Relaxed structures: MgLaIrGe2

Films of MgLaIrGe2 with (100) faces were cut to different thicknesses. Each has the bulk's composition, and bare surfaces. The in-plane lattice was held at the bulk's, and all atoms relaxed.

The (100) surface of MgLaIrGe2 (I-4m2), 6.2 Å film, relaxed in r2SCAN:
15
Lattice="4.202 0 0 0 11.1412 0 0 0 17.165" pbc="T T F"
Ge 2.101 9.567 6.142
La 2.101 6.145 6.345
Mg 0 2.687 6.501
Ge 2.101 1.149 6.667
Ir 0 8.365 6.667
Ir 2.101 2.819 8.583
Ge 0 4.268 8.583
Ge 0 6.821 8.583
Mg 2.101 8.415 8.583
La 0 10.978 8.583
Ge 2.101 1.149 10.498
Ir 0 8.365 10.498
Mg 0 2.687 10.664
La 2.101 6.145 10.82
Ge 2.101 9.567 11.023

The (100) surface of MgLaIrGe2 (I-4m2), 6.2 Å film, relaxed in PBEsol:
15
Lattice="4.1618 0 0 0 11.0912 0 0 0 17.165" pbc="T T F"
Ge 2.081 9.524 6.101
La 2.081 6.058 6.429
Mg 0 2.678 6.536
Ge 2.081 1.107 6.725
Ir 0 8.345 6.669
Ir 2.081 2.857 8.583
Ge 0 4.304 8.583
Ge 0 6.816 8.583
Mg 2.081 8.418 8.583
La 0 10.911 8.583
Ge 2.081 1.107 10.44
Ir 0 8.345 10.496
Mg 0 2.678 10.629
La 2.081 6.058 10.736
Ge 2.081 9.524 11.064

The (100) surface of MgLaIrGe2 (I-4m2), 8.3 Å film, relaxed in r2SCAN:
20
Lattice="4.202 0 0 0 11.1412 0 0 0 19.2476" pbc="T T F"
Mg 0 2.456 6.275
Ge 2.101 0.959 6.397
Ge 2.101 9.522 6.426
La 2.101 6.275 6.66
Ir 0 8.425 7.075
Ge 0 4.401 8.028
Ir 2.101 2.921 8.135
La 0 10.996 8.447
Ge 0 6.894 9.008
Mg 2.101 8.425 9.129
Mg 0 2.855 10.119
Ge 2.101 1.324 10.239
La 2.101 5.426 10.8
Ir 0 8.491 11.113
Ge 2.101 9.972 11.22
Ir 2.101 2.854 12.173
La 0 0.705 12.587
Ge 0 3.952 12.821
Ge 0 6.53 12.851
Mg 2.101 8.027 12.972

The (100) surface of MgLaIrGe2 (I-4m2), 8.3 Å film, relaxed in PBEsol:
20
Lattice="4.1618 0 0 0 11.0912 0 0 0 19.2476" pbc="T T F"
Mg 0 2.48 6.273
Ge 2.081 9.472 6.43
Ge 2.081 0.954 6.457
La 2.081 6.236 6.682
Ir 0 8.365 7.09
Ge 0 4.404 8.049
Ir 2.081 2.916 8.162
La 0 10.94 8.455
Ge 0 6.839 9.03
Mg 2.081 8.395 9.116
Mg 0 2.85 10.131
Ge 2.081 1.294 10.218
La 2.081 5.394 10.793
Ir 0 8.462 11.085
Ge 2.081 9.949 11.199
Ir 2.081 2.819 12.157
La 0 0.691 12.565
Ge 0 3.926 12.817
Ge 0 6.5 12.791
Mg 2.081 8.026 12.975

The (100) surface of MgLaIrGe2 (I-4m2), 10.4 Å film, relaxed in r2SCAN:
25
Lattice="4.202 0 0 0 11.1412 0 0 0 21.3301" pbc="T T F"
Mg 0 2.811 6.179
Ge 2.101 9.421 6.258
La 2.101 6.087 6.39
Ge 2.101 1.314 6.616
Ir 0 8.309 6.782
Ge 0 4.209 8.414
La 0 11.101 8.401
Ir 2.101 2.799 8.621
Ge 0 6.784 8.706
Mg 2.101 8.336 8.785
Ge 2.101 1.331 10.665
Mg 0 2.807 10.665
La 2.101 5.475 10.665
Ir 0 8.423 10.665
Ge 2.101 10.027 10.665
Mg 2.101 8.336 12.545
Ge 0 6.784 12.624
Ir 2.101 2.799 12.709
Ge 0 4.209 12.916
La 0 11.101 12.929
Ir 0 8.309 14.548
Ge 2.101 1.314 14.715
La 2.101 6.087 14.94
Ge 2.101 9.421 15.072
Mg 0 2.811 15.151

The (100) surface of MgLaIrGe2 (I-4m2), 10.4 Å film, relaxed in PBEsol:
25
Lattice="4.1618 0 0 0 11.0912 0 0 0 21.3301" pbc="T T F"
Mg 0 2.736 6.279
Ge 2.081 9.473 6.288
La 2.081 6.093 6.442
Ge 2.081 1.173 6.606
Ir 0 8.294 6.829
Ge 0 4.213 8.428
La 0 11.056 8.475
Ir 2.081 2.771 8.574
Ge 0 6.746 8.734
Mg 2.081 8.321 8.78
Ge 2.081 1.34 10.665
Mg 0 2.816 10.665
La 2.081 5.439 10.665
Ir 0 8.396 10.665
Ge 2.081 9.992 10.665
Mg 2.081 8.321 12.55
Ge 0 6.746 12.596
Ir 2.081 2.771 12.756
Ge 0 4.213 12.902
La 0 11.056 12.855
Ir 0 8.294 14.501
Ge 2.081 1.173 14.724
La 2.081 6.093 14.888
Ge 2.081 9.473 15.042
Mg 0 2.736 15.052

The (100) surface of MgLaIrGe2 (I-4m2), 12.5 Å film, relaxed in r2SCAN:
30
Lattice="4.202 0 0 0 11.1412 0 0 0 23.4126" pbc="T T F"
Mg 0 2.727 6.251
Ge 2.101 9.484 6.286
La 2.101 6.165 6.393
Ge 2.101 1.23 6.558
Ir 0 8.34 6.787
Ge 0 4.244 8.372
La 0 11.055 8.4
Ir 2.101 2.794 8.552
Ge 0 6.824 8.73
Mg 2.101 8.349 8.793
Ge 2.101 1.292 10.578
Mg 0 2.798 10.572
La 2.101 5.546 10.676
Ge 2.101 9.917 10.747
Ir 0 8.364 10.793
Ir 2.101 2.793 12.62
Ge 0 4.347 12.666
La 0 11.117 12.736
Ge 0 6.863 12.835
Mg 2.101 8.368 12.841
Mg 0 2.779 14.62
Ge 2.101 1.253 14.682
Ir 0 8.364 14.861
La 2.101 5.484 15.013
Ge 2.101 9.815 15.04
Ir 2.101 2.77 16.625
Ge 0 6.801 16.854
La 0 0.594 17.019
Ge 0 3.913 17.126
Mg 2.101 8.298 17.162

The (100) surface of MgLaIrGe2 (I-4m2), 12.5 Å film, relaxed in PBEsol:
30
Lattice="4.1618 0 0 0 11.0912 0 0 0 23.4126" pbc="T T F"
Mg 0 2.677 6.323
Ge 2.081 9.489 6.308
La 2.081 6.137 6.47
Ge 2.081 1.136 6.591
Ir 0 8.314 6.831
Ge 0 4.265 8.377
Ir 2.081 2.785 8.531
La 0 10.982 8.468
Ge 0 6.796 8.771
Mg 2.081 8.335 8.8
Mg 0 2.793 10.542
Ge 2.081 1.277 10.57
La 2.081 5.535 10.683
Ir 0 8.336 10.813
Ge 2.081 9.872 10.775
Ir 2.081 2.791 12.599
Ge 0 4.327 12.638
La 0 11.081 12.73
Ge 0 6.822 12.842
Mg 2.081 8.339 12.87
Ge 2.081 1.25 14.642
Mg 0 2.789 14.612
La 2.081 5.437 14.944
Ir 0 8.33 14.881
Ge 2.081 9.811 15.035
Ir 2.081 2.768 16.582
Ge 0 6.681 16.821
La 0 0.591 16.943
Ge 0 3.943 17.104
Mg 2.081 8.223 17.09
